Relaxed structures: VMo

In VMo, every Mo atom was replaced by Cr or Re. Each began in the structure of VMo, and the atoms and the lattice relaxed within its symmetry.

VMo (Pm-3m), relaxed in mBEEF (VASP):
{"group": "Pm-3m", "cell": {"a": 3.047}, "sites": [["Mo", "1b", 0.5, 0.5, 0.5], ["V", "1a", 0, 0, 0]]}

VCr (Pm-3m), relaxed in r2SCAN (VASP):
{"group": "Pm-3m", "cell": {"a": 2.895}, "sites": [["Cr", "1b", 0.5, 0.5, 0.5], ["V", "1a", 0, 0, 0]]}

VCr (Pm-3m), relaxed in LDA (VASP):
{"group": "Pm-3m", "cell": {"a": 2.85}, "sites": [["Cr", "1b", 0.5, 0.5, 0.5], ["V", "1a", 0, 0, 0]]}

VCr (Pm-3m), relaxed in rSCAN (GPAW):
{"group": "Pm-3m", "cell": {"a": 2.897}, "sites": [["Cr", "1b", 0.5, 0.5, 0.5], ["V", "1a", 0, 0, 0]]}

VCr (Pm-3m), relaxed in mBEEF (VASP):
{"group": "Pm-3m", "cell": {"a": 2.873}, "sites": [["Cr", "1b", 0.5, 0.5, 0.5], ["V", "1a", 0, 0, 0]]}

VRe (Pm-3m), relaxed in LDA (VASP):
{"group": "Pm-3m", "cell": {"a": 2.991}, "sites": [["Re", "1b", 0.5, 0.5, 0.5], ["V", "1a", 0, 0, 0]]}

VRe (Pm-3m), relaxed in rSCAN (GPAW):
{"group": "Pm-3m", "cell": {"a": 3.023}, "sites": [["Re", "1b", 0.5, 0.5, 0.5], ["V", "1a", 0, 0, 0]]}

VRe (Pm-3m), relaxed in mBEEF (VASP):
{"group": "Pm-3m", "cell": {"a": 3.003}, "sites": [["Re", "1b", 0.5, 0.5, 0.5], ["V", "1a", 0, 0, 0]]}

VCr (Pm-3m), held on the lattice of VMo, spin-polarized, relaxed in r2SCAN (VASP):
{"group": "Pm-3m", "cell": {"a": 3.06}, "sites": [["Cr", "1b", 0.5, 0.5, 0.5], ["V", "1a", 0, 0, 0]]}

VCr (Pm-3m), held on the lattice of VMo, spin-polarized, relaxed in PBEsol (Quantum ESPRESSO):
{"group": "Pm-3m", "cell": {"a": 3.033}, "sites": [["Cr", "1b", 0.5, 0.5, 0.5], ["V", "1a", 0, 0, 0]]}

VCr (Pm-3m), held on the lattice of VMo, spin-polarized, relaxed in LDA (VASP):
{"group": "Pm-3m", "cell": {"a": 3.016}, "sites": [["Cr", "1b", 0.5, 0.5, 0.5], ["V", "1a", 0, 0, 0]]}

VCr (Pm-3m), held on the lattice of VMo, spin-polarized, relaxed in rSCAN (GPAW) (doubtful):
{"group": "Pm-3m", "cell": {"a": 3.057}, "sites": [["Cr", "1b", 0.5, 0.5, 0.5], ["V", "1a", 0, 0, 0]]}

VCr (Pm-3m), held on the lattice of VMo, spin-polarized, relaxed in mBEEF (VASP):
{"group": "Pm-3m", "cell": {"a": 3.047}, "sites": [["Cr", "1b", 0.5, 0.5, 0.5], ["V", "1a", 0, 0, 0]]}
